Relaxed structures from a DFT study of P on O's site in Ga2O3 (R-3c)

They can include metastable forms and reference structures, such as a clean host or a free molecule. Learned potentials proposed many of the starting structures, and made any amorphous part.

A periodic cell (Ga32O47P, charge +6, atomic moments summing to 0.6 μB), relaxed in r2SCAN:
80
Lattice="-4.9855 -8.6352 0 -9.971 0 0 -4.9855 -2.8784 -8.9624" pbc="T T T"
Ga -10.007 -5.751 -8.857
Ga -14.943 -8.608 -8.662
Ga -9.977 -8.628 -8.697
Ga -12.482 -4.289 -8.676
Ga -7.51 -4.322 -8.727
O -14.004 -10.086 -7.892
O -8.948 -10.06 -7.889
O -11.697 -8.755 -7.882
O -16.721 -8.681 -7.935
O -14.175 -7.02 -7.886
O -6.506 -5.711 -7.888
O -14.198 -4.423 -7.87
O -6.814 -2.721 -7.949
O -9.254 -7.105 -7.785
O -11.537 -5.695 -7.774
O -9.184 -4.435 -7.783
O -11.733 -2.736 -7.836
Ga -5.065 -2.841 -7.461
Ga -12.468 -7.21 -7.021
Ga -7.474 -7.126 -7.035
Ga -9.989 -2.863 -7.015
Ga -17.345 -9.907 -6.589
Ga -12.541 -10.066 -6.514
Ga -14.929 -5.772 -6.488
Ga -10 -5.747 -6.247
O -10.62 -10.299 -5.725
O -5.755 -4.072 -5.704
O -15.743 -10.198 -5.627
O -13.207 -8.507 -5.632
O -8.238 -8.541 -5.62
O -15.945 -7.154 -5.637
O -10.982 -7.209 -5.575
O -8.241 -5.909 -5.587
O -13.241 -5.835 -5.591
O -10.756 -4.158 -5.56
O -8.445 -2.864 -5.603
Ga -14.957 -8.614 -4.841
Ga -9.954 -8.622 -4.807
Ga -7.546 -4.34 -4.802
Ga -12.42 -4.407 -4.678
P -5.083 -2.898 -4.743
Ga -12.458 -7.237 -4.199
Ga -7.466 -7.186 -4.211
Ga -9.983 -2.855 -4.201
O -4.264 -4.15 -3.653
O -6.387 -2.871 -3.669
O -4.239 -1.66 -3.691
O -11.42 -8.677 -3.378
O -6.477 -8.606 -3.411
O -9.214 -7.378 -3.38
O -14.184 -7.338 -3.396
O -6.743 -5.56 -3.373
O -8.946 -4.277 -3.368
O -11.762 -3.048 -3.37
O -9.229 -1.299 -3.399
O -11.752 -5.63 -3.324
Ga -9.954 -5.756 -2.585
Ga -5.016 -5.832 -2.614
Ga -7.535 -1.373 -2.586
Ga -2.405 -1.403 -2.63
Ga -4.937 -2.866 -2.31
Ga -14.953 -8.629 -2
Ga -10.009 -8.499 -1.905
Ga -7.574 -4.401 -1.89
Ga -12.325 -4.354 -1.837
O -8.257 -8.847 -1.253
O -13.513 -5.698 -1.212
O -5.754 -4.264 -1.236
O -3.374 -2.842 -1.197
O -8.157 -2.712 -1.214
O -5.812 -1.51 -1.236
O -10.968 -1.441 -1.16
O -13.195 -8.772 -1.142
O -10.768 -7.004 -1.139
O -5.736 -7.041 -1.145
O -8.491 -5.819 -1.147
O -10.628 -4.428 -1.145
Ga -12.49 -7.157 -0.384
Ga -7.501 -7.228 -0.372
Ga -9.938 -2.852 -0.342

A periodic cell (Ga32O47P, charge +5), relaxed in r2SCAN:
80
Lattice="-4.9855 -8.6352 0 -9.971 0 0 -4.9855 -2.8784 -8.9624" pbc="T T T"
Ga -14.93 -8.617 -8.69
Ga -9.93 -8.563 -8.662
Ga -7.536 -4.296 -8.674
Ga -12.44 -4.355 -8.642
Ga -4.987 -2.855 -8.596
O -13.98 -10.079 -7.884
O -8.978 -10.054 -7.872
O -11.669 -8.758 -7.895
O -16.693 -8.699 -7.921
O -14.17 -7.032 -7.884
O -6.483 -5.704 -7.909
O -11.728 -2.745 -7.865
O -6.733 -2.738 -7.901
O -9.199 -7.044 -7.795
O -11.473 -5.747 -7.794
O -14.165 -4.366 -7.815
O -9.21 -4.432 -7.795
Ga -12.439 -7.22 -7.028
Ga -7.445 -7.123 -7.033
Ga -9.988 -2.864 -7.023
Ga -17.383 -9.936 -6.611
Ga -12.497 -10.103 -6.537
Ga -14.905 -5.765 -6.534
Ga -9.961 -5.755 -6.296
O -15.752 -10.206 -5.667
O -13.179 -8.52 -5.665
O -15.925 -7.148 -5.671
O -10.703 -10.282 -5.613
O -8.238 -8.542 -5.635
O -10.939 -7.232 -5.577
O -8.193 -5.862 -5.58
O -13.223 -5.84 -5.615
O -10.767 -4.173 -5.578
O -5.734 -4.122 -5.636
O -8.443 -2.871 -5.619
P -4.816 -2.89 -5.626
Ga -14.947 -8.623 -4.951
Ga -9.916 -8.62 -4.72
Ga -7.515 -4.279 -4.703
Ga -12.4 -4.439 -4.642
Ga -12.429 -7.252 -4.213
Ga -7.451 -7.157 -4.214
Ga -9.988 -2.872 -4.218
O -6.483 -8.625 -3.453
O -14.182 -7.321 -3.449
O -9.183 -7.336 -3.366
O -8.993 -4.292 -3.359
O -4.003 -4.306 -3.387
O -11.727 -2.991 -3.377
O -9.211 -1.301 -3.448
O -4.192 -1.344 -3.41
O -11.469 -8.674 -3.348
O -11.714 -5.669 -3.328
O -6.683 -5.616 -3.347
O -6.729 -3.002 -3.333
Ga -9.946 -5.756 -2.564
Ga -4.939 -5.8 -2.587
Ga -4.984 -2.867 -2.65
Ga -7.535 -1.437 -2.566
Ga -2.459 -1.376 -2.593
Ga -14.946 -8.627 -2.239
Ga -9.952 -8.581 -1.938
Ga -12.421 -4.333 -1.9
Ga -7.507 -4.315 -1.928
O -8.209 -8.792 -1.162
O -10.703 -4.447 -1.153
O -5.686 -4.325 -1.212
O -3.358 -2.766 -1.216
O -5.861 -1.525 -1.221
O -13.32 -8.732 -1.071
O -5.686 -7.187 -1.06
O -10.706 -7.054 -1.137
O -13.477 -5.744 -1.145
O -8.456 -5.748 -1.141
O -8.211 -2.702 -1.113
O -10.85 -1.339 -1.067
Ga -12.423 -7.153 -0.386
Ga -9.959 -2.915 -0.356
Ga -7.512 -7.181 -0.349
Ga -4.981 -2.861 -0.043

A periodic cell (Ga32O47P, charge +2, atomic moments summing to 0.7 μB), relaxed in r2SCAN:
80
Lattice="-4.9855 -8.6352 0 -9.971 0 0 -4.9855 -2.8784 -8.9624" pbc="T T T"
Ga -14.934 -8.651 -8.657
Ga -9.959 -8.565 -8.703
Ga -12.388 -4.37 -8.707
Ga -7.496 -4.352 -8.686
O -14.146 -4.561 -7.951
O -13.969 -10.1 -7.851
O -8.913 -9.976 -7.938
O -11.688 -8.767 -7.882
O -14.176 -7.091 -7.853
O -6.487 -5.78 -7.889
O -6.746 -2.75 -7.919
O -16.659 -8.771 -7.835
O -9.191 -7.058 -7.826
O -11.45 -5.78 -7.833
O -9.197 -4.461 -7.832
Ga -4.906 -2.884 -7.844
O -11.715 -2.779 -7.835
Ga -12.441 -7.213 -7.021
Ga -7.457 -7.21 -7.018
Ga -9.96 -2.902 -7.012
Ga -17.4 -10.076 -6.459
Ga -12.512 -10.065 -6.492
Ga -14.948 -5.814 -6.502
Ga -9.949 -5.775 -6.39
O -15.677 -10.217 -5.614
O -10.83 -10.126 -5.57
O -8.248 -8.562 -5.594
O -13.204 -8.494 -5.623
O -15.935 -7.201 -5.616
O -10.95 -7.206 -5.592
O -8.216 -5.917 -5.586
O -13.233 -5.849 -5.617
O -5.841 -4.281 -5.64
O -10.695 -4.195 -5.596
O -8.421 -2.887 -5.605
P -4.923 -2.883 -5.608
Ga -14.937 -8.632 -4.818
Ga -9.963 -8.594 -4.711
Ga -12.414 -4.336 -4.747
Ga -7.523 -4.341 -4.722
Ga -12.443 -7.198 -4.19
Ga -7.455 -7.193 -4.186
Ga -9.959 -2.872 -4.199
O -6.465 -8.626 -3.38
O -14.175 -7.345 -3.382
O -9.19 -7.312 -3.358
O -11.675 -5.634 -3.373
O -8.982 -4.308 -3.361
O -11.712 -2.99 -3.374
Ga -4.905 -2.886 -3.369
O -9.2 -1.308 -3.376
O -11.473 -8.625 -3.322
O -6.703 -5.635 -3.33
O -3.927 -4.426 -3.276
O -6.744 -3.02 -3.294
O -4.177 -1.21 -3.26
Ga -9.948 -5.756 -2.549
Ga -4.972 -5.838 -2.513
Ga -7.495 -1.419 -2.526
Ga -2.418 -1.4 -2.506
Ga -14.928 -8.646 -2.03
Ga -9.947 -8.604 -1.893
Ga -12.424 -4.35 -1.918
Ga -7.473 -4.341 -1.915
O -3.271 -2.763 -1.167
O -13.237 -8.768 -1.083
O -8.207 -8.769 -1.11
O -10.701 -7.061 -1.106
O -5.704 -7.109 -1.106
O -13.419 -5.763 -1.125
O -8.454 -5.765 -1.123
O -10.698 -4.471 -1.141
O -5.702 -4.424 -1.144
O -8.205 -2.762 -1.141
O -5.926 -1.464 -1.133
O -10.912 -1.43 -1.116
Ga -9.941 -2.924 -0.357
Ga -12.425 -7.175 -0.328
Ga -7.473 -7.19 -0.334
Ga -4.957 -2.882 -0.217

A periodic cell (Ga32O47P, charge +3), relaxed in r2SCAN:
80
Lattice="-4.9855 -8.6352 0 -9.971 0 0 -4.9855 -2.8784 -8.9624" pbc="T T T"
Ga -14.919 -8.627 -8.693
Ga -9.951 -8.543 -8.742
Ga -12.402 -4.36 -8.742
Ga -7.514 -4.307 -8.724
O -8.883 -9.947 -7.996
O -14.156 -4.563 -8.01
O -6.757 -2.719 -7.955
O -13.966 -10.075 -7.865
O -11.654 -8.761 -7.877
O -16.66 -8.677 -7.909
O -14.169 -7.077 -7.872
O -6.499 -5.714 -7.902
Ga -4.908 -2.863 -7.901
O -9.206 -7.049 -7.806
O -11.476 -5.745 -7.807
O -9.194 -4.424 -7.807
O -11.745 -2.757 -7.838
Ga -12.442 -7.219 -7.029
Ga -7.459 -7.122 -7.039
Ga -9.977 -2.861 -7.023
Ga -17.348 -9.914 -6.612
Ga -12.462 -10.089 -6.495
Ga -14.928 -5.802 -6.531
Ga -9.98 -5.743 -6.298
O -15.728 -10.194 -5.656
P -4.76 -2.918 -5.701
O -8.254 -8.56 -5.624
O -13.18 -8.511 -5.641
O -15.94 -7.177 -5.648
O -10.943 -7.223 -5.587
O -8.209 -5.871 -5.591
O -13.232 -5.835 -5.628
O -10.781 -4.157 -5.593
O -8.427 -2.874 -5.619
O -10.737 -10.265 -5.47
O -5.705 -4.249 -5.532
Ga -14.939 -8.624 -4.863
Ga -9.947 -8.647 -4.719
Ga -12.53 -4.298 -4.716
Ga -7.47 -4.281 -4.728
Ga -12.428 -7.194 -4.216
Ga -7.466 -7.163 -4.216
Ga -10 -2.888 -4.224
O -6.474 -8.593 -3.422
O -14.169 -7.352 -3.422
O -9.2 -7.319 -3.384
O -11.704 -5.611 -3.389
O -8.99 -4.303 -3.394
O -11.754 -2.977 -3.407
O -9.25 -1.311 -3.424
O -11.48 -8.633 -3.34
O -6.715 -5.618 -3.345
O -4.004 -4.36 -3.315
O -6.73 -2.993 -3.331
O -4.195 -1.28 -3.322
Ga -4.967 -2.874 -2.764
Ga -4.971 -5.845 -2.587
Ga -9.961 -5.745 -2.588
Ga -7.548 -1.417 -2.598
Ga -2.428 -1.363 -2.582
Ga -14.952 -8.636 -2.066
Ga -9.951 -8.584 -1.937
Ga -12.425 -4.337 -1.944
Ga -7.504 -4.33 -1.945
O -8.217 -8.767 -1.154
O -13.453 -5.736 -1.182
O -10.704 -4.443 -1.17
O -5.703 -4.329 -1.193
O -3.359 -2.77 -1.216
O -8.209 -2.737 -1.189
O -5.879 -1.502 -1.186
O -10.954 -1.425 -1.162
O -13.231 -8.772 -1.133
O -5.707 -7.073 -1.139
O -10.712 -7.049 -1.137
O -8.459 -5.757 -1.144
Ga -12.45 -7.159 -0.427
Ga -7.476 -7.183 -0.358
Ga -9.948 -2.896 -0.395
Ga -4.97 -2.857 -0.069

A periodic cell (Ga32O47P, charge +5), relaxed in r2SCAN:
80
Lattice="-4.9855 -8.6352 0 -9.971 0 0 -4.9855 -2.8784 -8.9624" pbc="T T T"
Ga -9.97 -5.797 -8.96
Ga -14.932 -8.654 -8.682
Ga -12.404 -4.37 -8.71
Ga -7.538 -4.343 -8.669
Ga -9.912 -8.644 -8.629
Ga -4.992 -2.911 -8.465
O -13.983 -10.11 -7.876
O -8.95 -10.118 -7.857
O -11.682 -8.758 -7.94
O -16.688 -8.74 -7.908
O -14.173 -7.06 -7.91
O -6.494 -5.753 -7.932
O -14.149 -4.483 -7.926
O -11.72 -2.785 -7.853
O -6.755 -2.762 -7.919
O -9.217 -7.105 -7.788
O -11.491 -5.766 -7.805
O -9.218 -4.472 -7.782
Ga -12.462 -7.236 -7.041
Ga -7.446 -7.163 -7.044
Ga -9.99 -2.889 -7.015
Ga -17.394 -9.975 -6.588
Ga -12.515 -10.099 -6.539
Ga -14.925 -5.739 -6.542
Ga -10.004 -5.772 -6.28
O -5.889 -4.162 -5.751
O -15.753 -10.222 -5.652
O -10.755 -10.186 -5.717
O -13.203 -8.515 -5.676
O -15.933 -7.149 -5.669
O -8.229 -8.573 -5.619
O -10.965 -7.245 -5.589
O -8.24 -5.935 -5.595
O -13.247 -5.833 -5.617
O -10.781 -4.187 -5.555
O -8.46 -2.893 -5.623
P -5.183 -2.892 -5.139
Ga -14.953 -8.624 -4.943
Ga -7.569 -4.373 -4.785
Ga -9.924 -8.637 -4.747
Ga -12.447 -4.426 -4.634
Ga -12.429 -7.249 -4.222
Ga -7.442 -7.191 -4.217
Ga -9.984 -2.886 -4.216
O -6.343 -2.909 -3.731
O -9.157 -1.334 -3.453
O -11.448 -8.672 -3.363
O -6.431 -8.621 -3.439
O -14.161 -7.351 -3.432
O -9.173 -7.343 -3.383
O -8.919 -4.296 -3.366
O -11.716 -3.001 -3.362
O -11.685 -5.682 -3.341
O -6.684 -5.615 -3.34
O -3.944 -4.385 -3.298
O -4.154 -1.306 -3.33
Ga -9.936 -5.785 -2.575
Ga -4.933 -5.849 -2.559
Ga -7.455 -1.47 -2.634
Ga -2.398 -1.368 -2.585
Ga -4.832 -2.892 -2.533
Ga -14.882 -8.667 -2.2
Ga -9.915 -8.604 -1.953
Ga -12.393 -4.395 -1.887
Ga -7.502 -4.447 -1.899
O -5.69 -4.297 -1.274
O -8.132 -2.766 -1.252
O -10.663 -4.478 -1.172
O -3.34 -2.821 -1.167
O -5.842 -1.567 -1.242
O -13.261 -8.787 -1.079
O -8.185 -8.829 -1.147
O -5.661 -7.198 -1.058
O -10.695 -7.092 -1.138
O -13.464 -5.786 -1.105
O -8.463 -5.826 -1.141
O -10.828 -1.373 -1.089
Ga -12.405 -7.203 -0.373
Ga -9.911 -2.935 -0.381
Ga -7.491 -7.231 -0.338

A periodic cell (Ga32O47P, charge +4, atomic moments summing to 0.6 μB), relaxed in r2SCAN:
80
Lattice="-4.9855 -8.6352 0 -9.971 0 0 -4.9855 -2.8784 -8.9624" pbc="T T T"
Ga -14.928 -8.622 -8.685
Ga -9.942 -8.542 -8.695
Ga -12.408 -4.367 -8.69
Ga -7.529 -4.302 -8.678
Ga -4.95 -2.854 -8.453
O -13.974 -10.075 -7.866
O -8.94 -9.986 -7.921
O -11.668 -8.754 -7.893
O -16.679 -8.706 -7.901
O -14.176 -7.056 -7.87
O -6.497 -5.718 -7.906
O -14.158 -4.484 -7.924
O -11.739 -2.753 -7.852
O -6.74 -2.738 -7.903
O -9.199 -7.039 -7.803
O -11.466 -5.756 -7.803
O -9.211 -4.429 -7.8
Ga -12.444 -7.218 -7.025
Ga -7.451 -7.136 -7.032
Ga -9.985 -2.86 -7.02
Ga -17.391 -9.953 -6.585
Ga -12.471 -10.093 -6.504
Ga -14.926 -5.767 -6.518
Ga -9.966 -5.753 -6.302
P -4.8 -2.879 -5.832
O -15.746 -10.205 -5.654
O -15.933 -7.159 -5.656
O -10.729 -10.259 -5.553
O -13.182 -8.514 -5.65
O -8.243 -8.544 -5.624
O -10.939 -7.232 -5.578
O -8.196 -5.863 -5.583
O -13.226 -5.844 -5.62
O -10.775 -4.167 -5.585
O -5.706 -4.174 -5.597
O -8.438 -2.873 -5.616
Ga -14.945 -8.622 -4.922
Ga -9.937 -8.649 -4.722
Ga -12.457 -4.379 -4.68
Ga -7.473 -4.277 -4.727
Ga -12.428 -7.225 -4.21
Ga -7.466 -7.159 -4.211
Ga -9.987 -2.885 -4.217
O -6.482 -8.612 -3.435
O -14.181 -7.331 -3.435
O -9.196 -7.328 -3.372
O -11.707 -5.642 -3.355
O -8.985 -4.301 -3.375
O -3.984 -4.334 -3.353
O -11.735 -2.977 -3.382
O -9.224 -1.303 -3.435
O -11.487 -8.654 -3.328
O -6.689 -5.624 -3.336
O -6.73 -3.003 -3.334
O -4.196 -1.292 -3.344
Ga -4.969 -2.873 -2.746
Ga -9.952 -5.751 -2.572
Ga -4.945 -5.813 -2.579
Ga -7.537 -1.439 -2.579
Ga -2.445 -1.368 -2.568
Ga -14.95 -8.629 -2.189
Ga -9.95 -8.583 -1.935
Ga -12.419 -4.333 -1.926
Ga -7.506 -4.326 -1.94
O -13.462 -5.738 -1.157
O -10.702 -4.444 -1.157
O -5.687 -4.328 -1.213
O -3.358 -2.762 -1.219
O -8.209 -2.722 -1.151
O -5.886 -1.509 -1.198
O -8.213 -8.777 -1.14
O -13.326 -8.735 -1.052
O -5.687 -7.17 -1.055
O -10.708 -7.051 -1.131
O -8.457 -5.753 -1.139
O -10.881 -1.356 -1.081
Ga -12.427 -7.143 -0.377
Ga -9.947 -2.912 -0.351
Ga -7.506 -7.177 -0.332
Ga -4.971 -2.858 -0.07

A periodic cell (Ga32O47P, charge +6, atomic moments summing to 0.6 μB), relaxed in r2SCAN:
80
Lattice="-4.9855 -8.6352 0 -9.971 0 0 -4.9855 -2.8784 -8.9624" pbc="T T T"
Ga -9.979 -5.78 -8.95
Ga -14.969 -8.648 -8.666
Ga -9.915 -8.634 -8.641
Ga -12.462 -4.366 -8.641
Ga -7.536 -4.38 -8.637
Ga -5.029 -2.898 -8.354
O -11.698 -8.748 -7.976
O -13.995 -10.13 -7.932
O -8.969 -10.113 -7.852
O -14.181 -7.064 -7.904
O -14.188 -4.484 -7.895
O -11.685 -2.809 -7.909
O -6.806 -2.77 -7.941
O -16.691 -8.805 -7.834
O -9.205 -7.092 -7.797
O -11.492 -5.745 -7.822
O -6.491 -5.743 -7.846
O -9.216 -4.464 -7.809
Ga -12.466 -7.224 -7.061
Ga -7.43 -7.228 -7.021
Ga -9.995 -2.886 -7.015
Ga -12.579 -10.067 -6.597
Ga -14.907 -5.731 -6.496
Ga -17.45 -10.15 -6.428
Ga -9.964 -5.738 -6.301
O -10.829 -10.072 -5.761
O -13.19 -8.501 -5.685
O -15.676 -10.222 -5.642
O -8.222 -8.568 -5.601
O -10.976 -7.175 -5.633
O -15.915 -7.137 -5.624
O -8.216 -5.946 -5.583
O -13.224 -5.842 -5.634
O -10.697 -4.168 -5.572
O -5.616 -3.946 -5.559
O -8.396 -2.907 -5.638
Ga -14.925 -8.625 -4.93
Ga -9.941 -8.498 -4.842
Ga -7.568 -4.399 -4.776
Ga -12.471 -4.282 -4.785
P -5.497 -2.598 -4.85
Ga -12.427 -7.187 -4.239
Ga -7.413 -7.219 -4.198
Ga -9.943 -2.869 -4.221
O -4.309 -1.979 -4.046
O -6.527 -2.842 -3.661
O -11.384 -8.663 -3.39
O -6.432 -8.66 -3.415
O -14.142 -7.367 -3.43
O -9.165 -7.414 -3.377
O -11.657 -5.635 -3.402
O -8.908 -4.295 -3.353
O -9.142 -1.324 -3.418
O -6.682 -5.598 -3.347
O -3.956 -4.422 -3.325
O -11.665 -2.999 -3.33
Ga -4.927 -5.876 -2.576
Ga -9.941 -5.768 -2.592
Ga -4.816 -3.009 -2.451
Ga -7.472 -1.385 -2.547
Ga -2.226 -1.441 -2.455
Ga -14.85 -8.649 -2.165
Ga -12.374 -4.451 -1.959
Ga -9.978 -8.521 -1.91
Ga -7.53 -4.437 -1.874
O -5.715 -1.596 -1.401
O -8.218 -8.882 -1.26
O -5.707 -4.302 -1.255
O -8.484 -5.846 -1.169
O -3.302 -2.824 -1.218
O -8.115 -2.748 -1.201
O -13.209 -8.794 -1.083
O -5.671 -7.209 -1.071
O -10.742 -7.041 -1.141
O -13.469 -5.791 -1.109
O -10.676 -4.474 -1.147
O -10.816 -1.379 -1.044
Ga -7.501 -7.248 -0.39
Ga -12.424 -7.184 -0.287
Ga -9.907 -2.953 -0.348

A periodic cell (Ga76O113P, charge -1), relaxed in r2SCAN:
190
Lattice="7.4783 10.0743 4.4812 12.4638 -1.4392 -4.4812 -4.9855 11.5135 -4.4812" pbc="T T T"
O 8.445 11.584 -7.983
O 8.203 8.441 -7.934
O 5.733 10.204 -7.869
Ga 7.465 10.112 -7.127
Ga 7.47 7.208 -6.428
Ga 4.96 11.525 -6.426
Ga 10.13 11.729 -6.444
O 9.221 4.391 -5.593
O 6.497 5.74 -5.605
O 11.501 5.745 -5.61
O 9.209 6.936 -5.596
O 4.208 7.04 -5.596
O 6.631 8.684 -5.604
O 11.853 8.721 -5.581
O 1.739 8.76 -5.61
O 3.99 10.068 -5.605
P 9.058 10.076 -5.601
O 1.733 11.387 -5.605
O 11.852 11.431 -5.625
O 6.629 11.461 -5.602
O 4.206 13.099 -5.608
O 9.207 13.215 -5.61
O 6.495 14.4 -5.6
O 11.5 14.412 -5.596
O 9.218 15.757 -5.613
Ga 7.474 4.304 -4.781
Ga 12.484 4.328 -4.781
Ga 10.132 8.422 -4.764
Ga 0.005 8.645 -4.784
Ga 4.964 8.613 -4.778
Ga 7.47 12.938 -4.776
Ga 2.489 12.953 -4.774
Ga 12.509 12.991 -4.756
Ga 9.98 17.29 -4.772
Ga 12.446 1.478 -4.224
Ga 4.997 5.75 -4.192
Ga 9.952 5.679 -4.186
Ga -2.486 10.087 -4.179
Ga 2.507 10.078 -4.197
Ga 12.49 10.09 -4.182
Ga 4.987 14.392 -4.19
Ga 9.966 14.406 -4.183
Ga 12.474 18.693 -4.195
Ga 7.465 10.035 -4.073
O -1.652 11.66 -3.459
O 8.458 -0.006 -3.36
O 10.71 1.324 -3.396
O 8.233 2.994 -3.358
O 13.219 3.043 -3.379
O 5.965 4.307 -3.363
O 10.958 4.3 -3.36
O 3.259 5.623 -3.364
O 13.228 5.644 -3.367
O 0.777 7.322 -3.367
O 10.742 7.261 -3.359
O -1.503 8.64 -3.354
O 3.48 8.632 -3.368
O 13.466 8.636 -3.352
O 0.781 9.936 -3.377
O 3.261 11.646 -3.367
O 10.956 12.948 -3.372
O 0.998 12.958 -3.371
O -1.72 14.332 -3.365
O 3.255 14.267 -3.36
O 8.233 14.288 -3.362
O 13.236 14.261 -3.355
O 15.718 15.938 -3.36
O 5.746 15.963 -3.36
O 10.728 15.963 -3.364
O 13.431 17.243 -3.384
O 8.462 17.279 -3.357
O 10.736 18.579 -3.363
O 8.227 5.591 -3.348
O 5.728 7.301 -3.329
O 5.733 9.941 -3.335
O 10.812 9.932 -3.265
O 8.199 11.708 -3.271
O 13.243 11.652 -3.348
O 5.952 12.976 -3.339
O 8.442 8.562 -3.22
Ga 4.986 2.875 -2.542
Ga 9.972 2.869 -2.53
Ga 14.944 2.962 -2.536
Ga -2.49 7.182 -2.541
Ga 2.517 7.189 -2.539
Ga 7.46 7.152 -2.498
Ga 12.482 7.201 -2.519
Ga 0.027 11.501 -2.542
Ga 4.99 11.527 -2.528
Ga 9.974 11.504 -2.547
Ga 14.968 11.511 -2.527
Ga 2.503 15.83 -2.528
Ga 7.484 15.837 -2.537
Ga 12.463 15.827 -2.532
Ga 9.969 20.144 -2.536
Ga 2.509 4.325 -1.956
Ga 0.047 8.602 -1.968
Ga 17.46 12.929 -1.954
Ga 9.968 17.265 -1.95
Ga 4.982 0.006 -1.943
Ga 7.486 4.302 -1.948
Ga 12.459 4.323 -1.943
Ga 4.994 8.634 -1.936
Ga 9.947 8.634 -1.924
Ga 14.962 8.639 -1.948
Ga 12.466 12.942 -1.942
Ga 2.505 12.961 -1.948
Ga 7.487 12.964 -1.927
Ga 0.017 17.278 -1.943
Ga 4.998 17.267 -1.945
O 1.527 2.9 -1.166
O 4.225 1.59 -1.133
O 6.498 2.878 -1.122
O -0.742 4.199 -1.135
O 4.241 4.198 -1.122
O 9.219 4.189 -1.119
O 1.753 5.892 -1.126
O 6.732 5.868 -1.107
O 11.715 5.885 -1.118
O 16.696 5.89 -1.126
O 4.017 7.193 -1.117
O 9.003 7.175 -1.075
O 13.981 7.208 -1.115
O 1.774 8.496 -1.128
O 6.706 8.495 -1.077
O 11.701 8.488 -1.108
O 16.691 8.502 -1.122
O 4.235 10.204 -1.119
O 9.215 10.214 -1.104
O 14.2 10.199 -1.115
O 1.558 11.517 -1.122
O 6.493 11.518 -1.102
O 11.49 11.521 -1.103
O 16.467 11.501 -1.126
O 4.235 12.826 -1.115
O 9.231 12.834 -1.105
O 14.202 12.813 -1.115
O 1.772 14.537 -1.115
O 6.728 14.528 -1.115
O 11.711 14.512 -1.127
O 4.024 15.831 -1.118
O 8.994 15.832 -1.121
O 1.75 17.137 -1.123
O 6.734 17.142 -1.116
O 4.25 18.828 -1.137
O 6.506 20.141 -1.138
Ga 2.472 1.442 -0.321
Ga 9.982 5.748 -0.282
Ga 4.995 5.758 -0.291
Ga 2.505 10.075 -0.295
Ga 7.477 10.072 -0.292
Ga 12.461 10.069 -0.298
Ga 17.454 10.07 -0.305
Ga 4.995 14.392 -0.296
Ga 9.978 14.395 -0.297
Ga 2.508 18.7 -0.314
Ga 5.005 2.886 0.281
Ga 2.5 7.212 0.288
Ga 7.491 7.192 0.312
Ga 12.465 7.199 0.301
Ga 4.991 11.513 0.294
Ga 9.977 11.52 0.29
Ga 14.956 11.504 0.298
Ga 2.515 15.828 0.301
Ga 7.485 15.834 0.291
O 5.751 4.448 1.122
O 8.464 5.749 1.133
O 3.486 5.783 1.116
O 5.752 7.06 1.128
O 10.739 7.061 1.127
O 3.262 8.769 1.119
O 8.239 8.766 1.123
O 13.224 8.767 1.12
O 5.968 10.075 1.119
O 10.955 10.074 1.12
O 3.26 11.386 1.126
O 8.24 11.383 1.115
O 13.222 11.379 1.122
O 5.751 13.086 1.114
O 10.737 13.088 1.116
O 3.486 14.383 1.12
O 8.464 14.403 1.11
O 5.751 15.7 1.12
Ga 4.995 8.638 1.944
Ga 9.975 8.629 1.946
Ga 7.495 12.955 1.928
Ga 7.478 10.077 2.528
O 6.495 8.631 3.342
O 9.217 9.935 3.34
O 6.705 11.651 3.317
